Tetragonal Zn6Cu2CO from first principles

This crystal was derived from Mn6Cu2CO (P4/mmm; itself made from Mn3NiN by substitution) by replacing Mn by Zn.

How was it computed?
The geometry is from PBE (GPAW, 800 eV cutoff) under symmetry constraints. Values from the machine-learned potential MACE-MPA-0 follow a separate relaxation.

Computing times, on virtual CPUs of a shared server
Method | k-points | One run
PBE (GPAW) | 8×8×4 | 4.4 min on 8 CPUs
r2SCAN (VASP) | 8×8×4 | not given
MACE-MPA-0 | n/a | under 1 s on 1 CPU
One run is the wall time to compute the 10-atom cell from scratch, at fixed geometry with those k-points, plus any analysis of its bands, orbitals and charges, which differs between methods.

A machine-learned potential finds that this structure, once disturbed, distorts and gains at least 221 meV per atom. The density of states is a broadened average over interpolated bands, and can be 20% or more from the value at the Fermi level itself. The formation energy's elemental references include diamond-cubic C.

Where are the atoms?
Tetragonal, P4/mmm (No. 123), with a = 4.063 Å, c = 8.526 Å
C 1d (1/2, 1/2, 1/2)
O 1c (1/2, 1/2, 0)
Zn 2h (1/2, 1/2, 0.253), 2f (0, 1/2, 0), 2e (0, 1/2, 1/2)
Cu 2g (0, 0, 0.217)

What does the calculation predict?
Property | Method and value
Formation energy (eV/atom) | PBE gives 0.271
Volume per atom (Å³) | PBE gives 14.07, MACE-MPA-0 gives 13.91
Density of states at E_F (states/eV per atom) | PBE gives 0.26

It has no band gap in PBE.

What is known of its stability?
At 0 K, MACE-MPA-0 finds it unstable, with imaginary vibration at the zone centre (down to 167i cm⁻¹). In PBE it is unstable against its elements.